Relaxed structures: HfS2

Sheets with different numbers of (0001) layers were taken from layered HfS2, stacked as in the bulk. Each sheet stands free in vacuum, and its atoms and in-plane lattice relaxed.

HfS2 (P63/mmc), relaxed in PBE+D3(BJ) (VASP):
{"group": "P6_3/mmc", "cell": {"a": 3.502, "c": 12.068}, "sites": [["Hf", "2c", "1/3", "2/3", 0.25], ["S", "4f", "1/3", "2/3", 0.6206]]}

A sheet of HfS2 (P63/mmc), 1 layer, relaxed in PBE+D3(BJ) (VASP):
3
Lattice="3.5051 0 0 -1.7525 3.0355 0 0 0 16.1304" pbc="T T F"
S 1.753 1.012 6.497
Hf 0 2.024 8.065
S 1.753 1.012 9.633

A sheet of HfS2 (P63/mmc), 2 layers, relaxed in PBE+D3(BJ) (VASP):
6
Lattice="3.5029 0 0 -1.7514 3.0336 0 0 0 22.1465" pbc="T T F"
S 1.751 1.011 6.46
Hf 0 2.022 8.028
S 1.751 1.011 9.592
S 0 2.022 12.555
Hf 1.751 1.011 14.119
S 0 2.022 15.687

A sheet of HfS2 (P63/mmc), 4 layers, relaxed in PBE+D3(BJ) (VASP):
12
Lattice="3.5021 0 0 -1.751 3.0329 0 0 0 34.1787" pbc="T T F"
S 1.751 1.011 6.402
Hf 0 2.022 7.97
S 1.751 1.011 9.534
S 0 2.022 12.489
Hf 1.751 1.011 14.052
S 0 2.022 15.615
S 1.751 1.011 18.564
Hf 0 2.022 20.127
S 1.751 1.011 21.69
S 0 2.022 24.644
Hf 1.751 1.011 26.208
S 0 2.022 27.776
